Relaxed structures: SiC

Films of SiC with (10-10) faces were cut to different thicknesses. Hydrogen caps every broken bond. The in-plane lattice was held at the bulk's, and all atoms relaxed.

The (10-10) surface of SiC (P63mc), 5.4 Å film, hydrogen-capped, relaxed in PBE (GPAW):
24
Lattice="10.1454 0 0 0 3.0988 0 0 0 20.2362" pbc="T T F"
H 5.207 0 6.475
H 7.973 0 6.864
H 2.711 1.549 7.373
H 0.345 1.549 7.764
Si 5.704 0 7.894
C 7.6 0 7.904
Si 3.183 1.549 8.803
C 5.069 1.549 8.78
Si 8.242 1.549 8.768
C 10.129 1.549 8.809
Si 0.638 0 9.665
C 2.54 0 9.675
Si 5.711 1.549 10.571
C 7.613 1.549 10.561
C 5.056 0 11.427
Si 8.255 0 11.433
Si 3.169 0 11.469
C 10.142 0 11.456
Si 0.631 1.549 12.342
C 2.527 1.549 12.333
H 5.418 0 12.472
H 7.784 0 12.863
H 2.9 1.549 13.372
H 0.134 1.549 13.762

The (10-10) surface of SiC (P63mc), 8.0 Å film, hydrogen-capped, relaxed in PBE (GPAW):
32
Lattice="10.1454 0 0 0 3.0988 0 0 0 22.9156" pbc="T T F"
H 5.208 0 6.471
H 7.974 0 6.861
H 2.709 1.549 7.366
H 0.344 1.549 7.763
Si 5.706 0 7.891
C 7.601 0 7.901
Si 3.181 1.549 8.797
C 5.068 1.549 8.774
Si 8.242 1.549 8.767
C 10.129 1.549 8.808
Si 0.637 0 9.665
C 2.541 0 9.669
Si 5.703 1.549 10.566
C 7.61 1.549 10.558
Si 3.167 0 11.464
C 5.069 0 11.46
Si 8.24 0 11.452
C 10.142 0 11.455
Si 0.63 1.549 12.35
C 2.537 1.549 12.358
C 7.613 0 13.246
Si 5.709 0 13.251
Si 3.169 1.549 14.148
C 5.056 1.549 14.107
Si 8.254 1.549 14.119
C 10.14 1.549 14.142
Si 0.633 0 15.025
C 2.529 0 15.015
H 5.417 1.549 15.153
H 7.782 1.549 15.549
H 2.902 0 16.054
H 0.135 0 16.445

The (10-10) surface of SiC (P63mc), 10.7 Å film, hydrogen-capped, relaxed in PBE (GPAW):
40
Lattice="10.1454 0 0 0 3.0988 0 0 0 25.595" pbc="T T F"
H 5.208 0 6.468
H 7.975 0 6.859
H 2.71 1.549 7.362
H 0.344 1.549 7.76
Si 5.707 0 7.887
C 7.602 0 7.898
Si 3.181 1.549 8.792
C 5.068 1.549 8.77
Si 8.242 1.549 8.765
C 10.129 1.549 8.806
Si 0.636 0 9.663
C 2.54 0 9.664
Si 5.704 1.549 10.562
C 7.61 1.549 10.556
Si 3.166 0 11.458
C 5.067 0 11.456
Si 8.24 0 11.452
C 10.142 0 11.453
Si 0.629 1.549 12.349
C 2.538 1.549 12.352
Si 5.702 0 13.246
C 7.611 0 13.243
Si 3.167 1.549 14.143
C 5.07 1.549 14.142
Si 8.239 1.549 14.137
C 10.14 1.549 14.139
Si 0.632 0 15.033
C 2.538 0 15.039
Si 5.708 1.549 15.932
C 7.613 1.549 15.93
Si 3.169 0 16.83
C 5.056 0 16.789
Si 8.254 0 16.803
C 10.14 0 16.824
Si 0.634 1.549 17.708
C 2.529 1.549 17.696
H 5.417 0 17.835
H 7.783 0 18.233
H 2.902 1.549 18.736
H 0.136 1.549 19.127
